Relaxed structures: SnPbGe6Se6Te2

In SnPbGe6Se6Te2, every Ge atom was replaced by Cd or Hg. Each began in the structure of SnPbGe6Se6Te2, and the atoms and the lattice relaxed within its symmetry.

SnPbGe6Se6Te2 (Pm), relaxed in PBEsol (VASP):
{"group": "Pm", "cell": {"a": 7.045, "b": 4.053, "c": 13.789, "beta": 100.21}, "sites": [["Ge", "1a", 0.0105, 0, 0.0193], ["Ge", "1a", 0.4992, 0, 0.4781], ["Ge", "1a", 0.7568, 0, 0.2477], ["Ge", "1b", 0.2553, 0.5, 0.2464], ["Ge", "1b", 0.5089, 0.5, 0.0152], ["Ge", "1b", 0.9969, 0.5, 0.4776], ["Pb", "1a", 0.2455, 0, 0.732], ["Se", "1a", 0.1185, 0, 0.377], ["Se", "1a", 0.3775, 0, 0.1451], ["Se", "1a", 0.8573, 0, 0.608], ["Se", "1b", 0.3698, 0.5, 0.6054], ["Se", "1b", 0.6232, 0.5, 0.3762], ["Se", "1b", 0.8788, 0.5, 0.1453], ["Sn", "1b", 0.7413, 0.5, 0.7281], ["Te", "1a", 0.6325, 0, 0.8983], ["Te", "1b", 0.1281, 0.5, 0.9004]]}

SnPbCd6Se6Te2 (Pm), held on the lattice of SnPbGe6Se6Te2, relaxed in PBEsol (VASP):
{"group": "Pm", "cell": {"a": 7.03, "b": 4.054, "c": 13.827, "beta": 99.78}, "sites": [["Cd", "1a", 0.0083, 0, 0.0231], ["Cd", "1a", 0.4953, 0, 0.4862], ["Cd", "1a", 0.7517, 0, 0.255], ["Cd", "1b", 0.2516, 0.5, 0.2553], ["Cd", "1b", 0.5066, 0.5, 0.021], ["Cd", "1b", 0.9965, 0.5, 0.4895], ["Pb", "1a", 0.246, 0, 0.7377], ["Se", "1a", 0.1225, 0, 0.3721], ["Se", "1a", 0.3792, 0, 0.1347], ["Se", "1a", 0.8621, 0, 0.6057], ["Se", "1b", 0.374, 0.5, 0.6026], ["Se", "1b", 0.6247, 0.5, 0.3714], ["Se", "1b", 0.8773, 0.5, 0.1344], ["Sn", "1b", 0.7461, 0.5, 0.7389], ["Te", "1a", 0.6325, 0, 0.8843], ["Te", "1b", 0.1258, 0.5, 0.8878]]}
